Relaxed structures: GaB5N6

Biaxial strain was applied to GaB5N6 in the (11-20) plane. Positive strain is tensile. Indices refer to the conventional cell of the ordered crystal (P-62m). On the hexagonal axes of the simpler crystal in which B and Ga aren't told apart, (11-20) is of the type {10-10}. The atoms and the rest of the lattice relaxed, so that the only stress is the imposed one.

GaB5N6 (P-62m), -0.8% biaxial strain in the (11-20) plane, relaxed in r2SCAN+D3(BJ) (VASP):
{"group": "Amm2", "cell": {"a": 6.399, "b": 7.787, "c": 4.544}, "sites": [["B", "2b", 0.5, 0, 0.3317], ["B", "4d", 0, 0.1669, 0.5024], ["B", "4e", 0.5, 0.1669, 0.831], ["Ga", "2a", 0, 0, 0.0036], ["N", "2a", 0, 0, 0.3894], ["N", "2b", 0.5, 0, 0.665], ["N", "4d", 0, 0.1937, 0.8076], ["N", "4e", 0.5, 0.1663, 0.164]]}

GaB5N6 (P-62m), -0.8% biaxial strain in the (11-20) plane, relaxed in rev-vdW-DF2 (VASP):
{"group": "Amm2", "cell": {"a": 6.395, "b": 7.822, "c": 4.564}, "sites": [["B", "2b", 0.5, 0, 0.3316], ["B", "4d", 0, 0.1669, 0.5026], ["B", "4e", 0.5, 0.1668, 0.8309], ["Ga", "2a", 0, 0, 0.0037], ["N", "2a", 0, 0, 0.3895], ["N", "2b", 0.5, 0, 0.6649], ["N", "4d", 0, 0.1937, 0.8077], ["N", "4e", 0.5, 0.1664, 0.1639]]}

GaB5N6 (P-62m), -1.6% biaxial strain in the (11-20) plane, relaxed in r2SCAN+D3(BJ) (VASP):
{"group": "Amm2", "cell": {"a": 6.348, "b": 7.725, "c": 4.555}, "sites": [["B", "2b", 0.5, 0, 0.3281], ["B", "4d", 0, 0.1672, 0.5065], ["B", "4e", 0.5, 0.1668, 0.8273], ["Ga", "2a", 0, 0, 0.0089], ["N", "2a", 0, 0, 0.3928], ["N", "2b", 0.5, 0, 0.6611], ["N", "4d", 0, 0.1936, 0.8107], ["N", "4e", 0.5, 0.1663, 0.1601]]}

GaB5N6 (P-62m), -1.6% biaxial strain in the (11-20) plane, relaxed in rev-vdW-DF2 (VASP):
{"group": "Amm2", "cell": {"a": 6.343, "b": 7.759, "c": 4.576}, "sites": [["B", "2b", 0.5, 0, 0.3276], ["B", "4d", 0, 0.1672, 0.507], ["B", "4e", 0.5, 0.1668, 0.8269], ["Ga", "2a", 0, 0, 0.0093], ["N", "2a", 0, 0, 0.3933], ["N", "2b", 0.5, 0, 0.6606], ["N", "4d", 0, 0.1936, 0.8111], ["N", "4e", 0.5, 0.1663, 0.1596]]}

GaB5N6 (P-62m), -2.4% biaxial strain in the (11-20) plane, relaxed in r2SCAN+D3(BJ) (VASP):
{"group": "Amm2", "cell": {"a": 6.296, "b": 7.662, "c": 4.567}, "sites": [["B", "2b", 0.5, 0, 0.3262], ["B", "4d", 0, 0.1675, 0.5089], ["B", "4e", 0.5, 0.1668, 0.8252], ["Ga", "2a", 0, 0, 0.0126], ["N", "2a", 0, 0, 0.3947], ["N", "2b", 0.5, 0, 0.6587], ["N", "4d", 0, 0.1935, 0.812], ["N", "4e", 0.5, 0.1663, 0.1577]]}

GaB5N6 (P-62m), -2.4% biaxial strain in the (11-20) plane, relaxed in rev-vdW-DF2 (VASP):
{"group": "Amm2", "cell": {"a": 6.292, "b": 7.696, "c": 4.588}, "sites": [["B", "2b", 0.5, 0, 0.3255], ["B", "4d", 0, 0.1675, 0.5096], ["B", "4e", 0.5, 0.1668, 0.8246], ["Ga", "2a", 0, 0, 0.0131], ["N", "2a", 0, 0, 0.3953], ["N", "2b", 0.5, 0, 0.658], ["N", "4d", 0, 0.1935, 0.8127], ["N", "4e", 0.5, 0.1663, 0.1571]]}

GaB5N6 (P-62m), -2.4% biaxial strain in the (11-20) plane, other dimensions held, relaxed in r2SCAN+D3(BJ) (VASP):
{"group": "Amm2", "cell": {"a": 6.296, "b": 7.662, "c": 4.532}, "sites": [["B", "2b", 0.5, 0, 0.3264], ["B", "4d", 0, 0.1673, 0.5085], ["B", "4e", 0.5, 0.1668, 0.8255], ["Ga", "2a", 0, 0, 0.0114], ["N", "2a", 0, 0, 0.3947], ["N", "2b", 0.5, 0, 0.6591], ["N", "4d", 0, 0.1936, 0.8122], ["N", "4e", 0.5, 0.1663, 0.158]]}

GaB5N6 (P-62m), -2.4% biaxial strain in the (11-20) plane, other dimensions held, relaxed in rev-vdW-DF2 (VASP):
{"group": "Amm2", "cell": {"a": 6.292, "b": 7.696, "c": 4.552}, "sites": [["B", "2b", 0.5, 0, 0.3282], ["B", "4d", 0, 0.1673, 0.5066], ["B", "4e", 0.5, 0.1668, 0.8274], ["Ga", "2a", 0, 0, 0.0093], ["N", "2a", 0, 0, 0.3929], ["N", "2b", 0.5, 0, 0.6609], ["N", "4d", 0, 0.1936, 0.8104], ["N", "4e", 0.5, 0.1663, 0.1599]]}
